Magnetic moments of Ca2YV3O8 (P-1)

The starting structure is that of Ba2YMn3O8 (P4/mmm), with Mn replaced by V, and Ba replaced by Ca.

VASP relaxed the atoms and the lattice in PBE+U, with PBE PAW potentials (O, Ca_pv, V_pv, Y_sv), a 520 eV cutoff, Gaussian smearing of 0.05 eV, U = 3.25 eV on V d and 6×6×2 k-points along the computed cell's own vectors. r2SCAN was run once at that geometry, with no U, from the same starting spins. The spins are collinear and spin–orbit coupling is left out, so no moment has an orbital part. An atom's moment is the part within a sphere round it, so the atoms' moments needn't add up to the cell's. In a test, such moments on V to Ni lay typically 0.2 to 0.4 μB from measured ordered moments. In a test, a search of spin orders like the one below ended with antiparallel spins for three in four known antiferromagnets, and with parallel ones for seven in eight ferromagnets.

Computing times, on virtual CPUs of a shared server
Method | k-points | Work | Runs | Total CPU time
PBE+U (VASP) | 6×6×2 | 1 cell of 14 atoms, relaxed | 30 | 15 h
r2SCAN (VASP) | 6×6×2 | 1 cell of 14 atoms, fixed geometry | 1 | 65 min
A total includes any relaxation, mostly from another method's geometry, and further runs for band edges, spin states, other properties or references, whose cells and meshes can differ.

The PBE+U formation energy is against the pure elements, each relaxed by the same method but with no U on V. It includes the fitted corrections of Wang et al. (2021) that the Materials Project uses: −0.687 eV for each O and −1.700 eV for each V. In a test on known compounds, such values lay typically 0.05 eV per atom from measured enthalpies, and over 0.18 in one case of ten. It doesn't show whether the crystal is stable against other compounds.

The crystal is triclinic (P-1). Its 14-atom cell in fractional coordinates:
a, b, c = 3.947, 3.859, 11.854 Å; α, β, γ = 89.28°, 90.44°, 89.83°
O 0.0007 0.4981 0.999
O 0.5007 0.9981 0.999
O 0.5557 0.483 0.1759
O 0.4457 0.5132 0.822
O 0.5023 0.9956 0.3832
O 0.0089 0.501 0.3793
O 0.4991 0.0007 0.6148
O 0.9925 0.4953 0.6187
Ca 0.9449 0.0022 0.1401
Ca 0.0566 0.994 0.8579
V 0.5007 0.4981 0.999
V 0.4971 0.5013 0.335
V 0.5043 0.4949 0.6629
Y 0.0007 0.9981 0.499

Spin moments in μB, in the same order of atoms:
PBE+U: 0.01 0.00 0.01 0.01 0.00 0.01 0.00 0.01 0.02 0.02 1.82 1.86 1.86 0.02
r2SCAN: 0.01 −0.01 −0.02 −0.02 −0.01 0.02 −0.01 0.01 0.02 0.02 1.77 1.84 1.84 0.04

Net spin moment of the 14-atom cell: PBE+U gives 6.00 μB, r2SCAN gives 6.00 μB
Formation energy: PBE+U gives −2.915 eV/atom
Volume: PBE+U gives 12.90 Å³ per atom

In PBE+U the state given has parallel spins, and a gap at the computed k-points. Its spins started with sizes of 3 μB on V. The crystal was first relaxed from a start with parallel spins, and two other patterns of signs were then tried at that geometry. The first state was taken further. The nearest other had antiparallel spins that cancel, and lay 2 meV per atom of V above it. So small a difference leaves the true order open. While the symmetry was kept, the lowest of these states had partly filled d levels and no gap. So it was relaxed again with no symmetry, which lets the d orbitals fill otherwise. That lowered it by 50 meV per atom, and gave the structure and values here. The orders weren't compared again. Any distortions of under 0.02 Å were then averaged out. The crystal started in the space group P4/mmm and ended in P-1. That change may belong to this one state at 0 K, and need not be seen in a sample.